Magnetic moments of LiMn2HgF7 (Imma)

The starting structure is that of NaCdZn2F7 (Imma), with Zn replaced by Mn, Cd replaced by Hg, and Na replaced by Li.

Method
VASP relaxed the atoms and the lattice in PBE+U, with PBE PAW potentials (Li_sv, F, Mn_pv, Hg), a 520 eV cutoff, Gaussian smearing of 0.05 eV, U = 3.9 eV on Mn d and 4×4×4 k-points along the computed cell's own vectors. r2SCAN was run once at that geometry, with no U, from the same starting spins. The spins are collinear and spin–orbit coupling is left out, so no moment has an orbital part. An atom's moment is the part within a sphere round it, so the atoms' moments needn't add up to the cell's. In a test, such moments on V to Ni lay typically 0.2 to 0.4 μB from measured ordered moments. In a test, a search of spin orders like the one below ended with antiparallel spins for three in four known antiferromagnets, and with parallel ones for seven in eight ferromagnets.

Computing times, on virtual CPUs of a shared Intel Xeon server
Method | k-points | Work | Runs | Total CPU time
PBE+U (VASP) | 4×4×4 | 1 cell of 22 atoms, relaxed | 7 | 5.2 h
r2SCAN (VASP) | 4×4×4 | 1 cell of 22 atoms, fixed geometry | 1 | 3.3 h
A total includes any relaxation, mostly from another method's geometry, and further runs for band edges, spin states, other properties or references, whose cells and meshes can differ.

A machine-learned potential finds that the relaxed structure, once disturbed, distorts and gains about 30 meV per atom or more. The PBE+U formation energy is against the pure elements, each relaxed by the same method but with no U on Mn. It includes the fitted corrections of Wang et al. (2021) that the Materials Project uses: −0.462 eV for each F and −1.668 eV for each Mn. In a test on known compounds, such values lay typically 0.05 eV per atom from measured enthalpies, and over 0.18 in one case of ten. It doesn't show whether the crystal is stable against other compounds.

Structure
The crystal is orthorhombic (Imma). Its 22-atom cell in extended XYZ format, in Å:
22
Lattice="-3.7627 3.8024 5.3456 3.7627 -3.8024 5.3456 3.7627 3.8024 -5.3456" pbc="T T T"
Li 1.881 1.901 -2.673
Li 1.881 -1.901 2.673
F 1.649 3.531 4.009
F 2.114 4.074 -1.337
F 0 1.901 6.203
F 0 1.901 1.716
F -1.649 3.531 4.009
F 1.649 0.271 4.009
F 2.114 0.271 1.337
F 1.649 -0.271 6.683
F 3.763 1.901 -0.857
F 3.763 1.901 3.63
F 5.412 0.271 1.337
F 2.114 3.531 1.337
F 3.763 -1.901 3.917
F 0 5.704 1.428
Mn 1.881 1.901 2.673
Mn -1.881 1.901 2.673
Mn 0 0 5.346
Mn 3.763 0 0
Hg 0 0 0
Hg 0 3.802 0

Spin moments in μB, in the same order of atoms:
PBE+U: 0.00 0.00 0.00 0.00 0.00 0.00 −0.03 0.03 0.00 0.00 0.00 0.00 −0.03 0.03 0.00 0.00 4.66 −4.66 4.66 −4.66 −0.01 0.01
r2SCAN: 0.00 0.00 0.00 0.00 0.00 0.00 −0.05 0.05 0.00 0.00 0.00 0.00 −0.05 0.05 0.00 0.00 4.58 −4.58 4.57 −4.57 −0.01 0.01

Results
Net spin moment of the 22-atom cell: PBE+U gives 0.00 μB, r2SCAN gives 0.00 μB
Formation energy: PBE+U gives −2.594 eV/atom
Volume: PBE+U gives 13.91 Å³ per atom

In PBE+U the state given has antiparallel spins that cancel, and a gap at the computed k-points. Its spins started with sizes of 5 μB on Mn. The crystal was first relaxed from a start with parallel spins, and two other patterns of signs were then tried at that geometry. The lower lay 10 meV per atom of Mn below the first state, so it was relaxed in its turn and is the one given. The first had parallel spins, with a net moment of 19.97 μB for this cell. An order that wasn't tried may lie lower. The relaxation kept the symmetry of the atoms and their starting spins. Any distortions of under 0.02 Å were then averaged out.